Relaxed structures: NaCuCl2

Films of NaCuCl2 with (11-20) faces were cut to different thicknesses. Each has the bulk's composition, and bare surfaces. Indices refer to the conventional cell of the ordered crystal (P3m1). The in-plane lattice was held at the bulk's, and all atoms relaxed.

The (11-20) surface of NaCuCl2 (P3m1), 4.1 Å film, relaxed in PBE:
8
Lattice="6.8448 0 0 0 7.0162 0 0 0 15.0258" pbc="T T F"
Cl 3.694 3.622 6.318
Na 2.606 1.25 6.583
Cl 6.764 1.256 6.604
Cu 5.759 3.227 7.111
Cu 5.759 6.735 7.914
Na 2.606 4.758 8.443
Cl 6.764 4.764 8.422
Cl 3.694 0.114 8.708

The (11-20) surface of NaCuCl2 (P3m1), 6.1 Å film, relaxed in PBE:
12
Lattice="6.8448 0 0 0 7.0162 0 0 0 17.0515" pbc="T T F"
Cl 3.752 3.579 6.204
Cl 6.643 1.069 6.424
Na 2.479 1.276 6.372
Cu 5.702 3.095 7.198
Cl 3.584 0.161 8.526
Cu 5.893 0.831 8.526
Cl 0.112 4.431 8.526
Na 2.885 4.603 8.526
Cu 5.702 3.095 9.854
Cl 6.643 1.069 10.627
Na 2.479 1.276 10.679
Cl 3.752 3.579 10.848

The (11-20) surface of NaCuCl2 (P3m1), 8.1 Å film, relaxed in PBE:
16
Lattice="6.8448 0 0 0 7.0162 0 0 0 19.0773" pbc="T T F"
Cl 3.762 3.584 6.152
Na 2.527 1.279 6.282
Cl 6.703 1.035 6.402
Cu 5.704 2.97 7.118
Na 2.675 4.646 8.345
Cl 3.607 0.142 8.421
Cu 5.89 0.684 8.477
Cl 6.778 4.369 8.548
Cl 6.778 0.861 10.529
Cu 5.89 4.192 10.6
Na 2.675 1.138 10.732
Cl 3.607 3.65 10.657
Cu 5.704 6.478 11.96
Cl 6.703 4.543 12.676
Na 2.527 4.787 12.795
Cl 3.762 0.076 12.925
